Ba2FeTl2O6 (I4/mmm)

The starting structure is that of Tl2Ba2CuO6 (I4/mmm), with Cu replaced by Fe.

VASP relaxed the atoms and the lattice in PBE+U, with PBE PAW potentials (O, Fe_pv, Ba_sv_GW, Tl_d), a 520 eV cutoff, Gaussian smearing of 0.05 eV, U = 5.3 eV on Fe d and 6×6×6 k-points along the computed cell's own vectors. r2SCAN was run once at that geometry, with no U, from the same starting spins. The spins are collinear and spin–orbit coupling is left out, so no moment has an orbital part. An atom's moment is the part within a sphere round it, so the atoms' moments needn't add up to the cell's. In a test, such moments on V to Ni lay typically 0.2 to 0.4 μB from measured ordered moments. In a test, a search of spin orders like the one below ended with antiparallel spins for three in four known antiferromagnets, and with parallel ones for seven in eight ferromagnets.

Computing times, on virtual CPUs of a shared server
Method | k-points | Work | Runs | Total CPU time
PBE+U (VASP) | 6×6×6 | 1 cell of 11 atoms, relaxed | 9 | 6.8 h
r2SCAN (VASP) | 6×6×6 | 1 cell of 11 atoms, fixed geometry | 1 | 22 min
A total includes any relaxation, mostly from another method's geometry, and further runs for band edges, spin states, other properties or references, whose cells and meshes can differ.

A machine-learned potential finds that the relaxed structure, once disturbed, distorts and gains about 12 meV per atom or more. In a metal, r2SCAN tends to overstate moments. The PBE+U formation energy is against the pure elements, each relaxed by the same method but with no U on Fe. It includes the fitted corrections of Wang et al. (2021) that the Materials Project uses: −0.687 eV for each O and −2.256 eV for each Fe. In a test on known compounds, such values lay typically 0.05 eV per atom from measured enthalpies, and over 0.18 in one case of ten. It doesn't show whether the crystal is stable against other compounds.

The crystal is tetragonal (I4/mmm). Its 11-atom cell in extended XYZ format, in Å:
11
Lattice="0 -3.9476 0 -3.9476 0 0 1.9738 -1.9738 -11.7863" pbc="T T T"
O 0 -3.948 -4.928
O -1.974 -1.974 -6.859
O -1.974 -1.974 -2.687
O 0 -3.948 -9.099
O 0 -1.974 0
O -1.974 0 0
Fe -1.974 -1.974 0
Ba 0 -3.948 -1.982
Ba -1.974 -1.974 -9.804
Tl 0 -3.948 -7.03
Tl -1.974 -1.974 -4.757

Spin moments in μB, in the same order of atoms:
PBE+U: −0.01 −0.01 0.02 0.02 0.04 0.04 3.66 0.00 0.00 −0.01 −0.01
r2SCAN: 0.00 0.00 0.01 0.01 0.15 0.15 3.56 0.00 0.00 0.00 0.00

Property | Method and value
Net spin moment of the 11-atom cell | PBE+U gives 3.83 μB, r2SCAN gives 4.00 μB
Formation energy | PBE+U gives −1.891 eV/atom
Volume | PBE+U gives 16.70 Å³ per atom

In PBE+U the state given has parallel spins, and no gap or one of under 0.1 eV. Its spins started with sizes of 5 μB on Fe. The crystal was first relaxed from a start with parallel spins, and two other patterns of signs were then tried at that geometry. The first state is the one given. The nearest other had antiparallel spins that cancel, and lay 5 meV per atom of Fe above it. So small a difference leaves the true order open. The relaxation kept the symmetry of the atoms and their starting spins. Any distortions of under 0.02 Å were then averaged out.